Crystal record: NaBa3Ta2O9 (P-3m1)

The starting structure is a calculated one from the Alexandria database (agm004673416).

Method
The geometry is from r2SCAN (our DFT code, 500 eV cutoff) under symmetry constraints. Values from the hybrid HSE06 (our DFT code), PBEsol (our DFT code) and the machine-learned potential MACE-MPA-0 follow a separate relaxation.

Computing times, on virtual CPUs of a shared AMD EPYC server
Method | k-points | One run
r2SCAN (our DFT code) | 7×7×5 | 69 s on 1 CPU
r2SCAN (GPAW) | 7×7×5 | not given
PBEsol (our DFT code) | 7×7×5 | 38 s on 1 CPU
r2SCAN (our DFT code, second run) | 7×7×5 | 43 s on 1 CPU
HSE06 (our DFT code) | 7×7×5 | 45 s on 8 CPUs
MACE-MPA-0 | n/a | under 1 s on 1 CPU
One run is the wall time to compute the 15-atom cell from scratch, at fixed geometry with those k-points, plus any analysis of its bands, orbitals and charges, which differs between methods.

HSE06 tends to make a metal's bands too wide and its moments too large, so a GGA is often nearer to measurement. The density of states is a broadened average over interpolated bands, and can be 20% or more from the value at the Fermi level itself.

Structure
data_NaBa3Ta2O9
_symmetry_space_group_name_H-M 'P-3m1'
_symmetry_Int_Tables_number 164
_cell_length_a 5.881
_cell_length_b 5.881
_cell_length_c 7.313
_cell_angle_alpha 90
_cell_angle_beta 90
_cell_angle_gamma 120
loop_
_atom_site_label
_atom_site_fract_x
_atom_site_fract_y
_atom_site_fract_z
O1 0 0.5 0.5
O2 0.3546 0.1773 0.1883
Na1 0 0 0
Ba1 0 0 0.5
Ba2 0.3333 0.6667 0.1556
Ta1 0.6667 0.3333 0.3319

Stability
At 0 K, PBEsol finds no imaginary vibration at the zone centre.

Properties
Property | r2SCAN | HSE06 | PBEsol | MACE-MPA-0
Formation energy (eV/atom) | −3.003 | −2.765 | −2.814 | −2.928
Volume per atom (Å³) | 14.60 | 14.61 | 14.35 | 15.09
Bulk modulus (GPa) | n/a | n/a | n/a | 99
Density of states within 0.4 eV of E_F (states/eV per atom) | 0.64 | 0.50 | 0.65 | n/a
Highest phonon at Γ (cm⁻¹) | n/a | n/a | 807 | 777

It has no band gap in r2SCAN, and the states at the Fermi level are mainly O p. It has none in HSE06 either.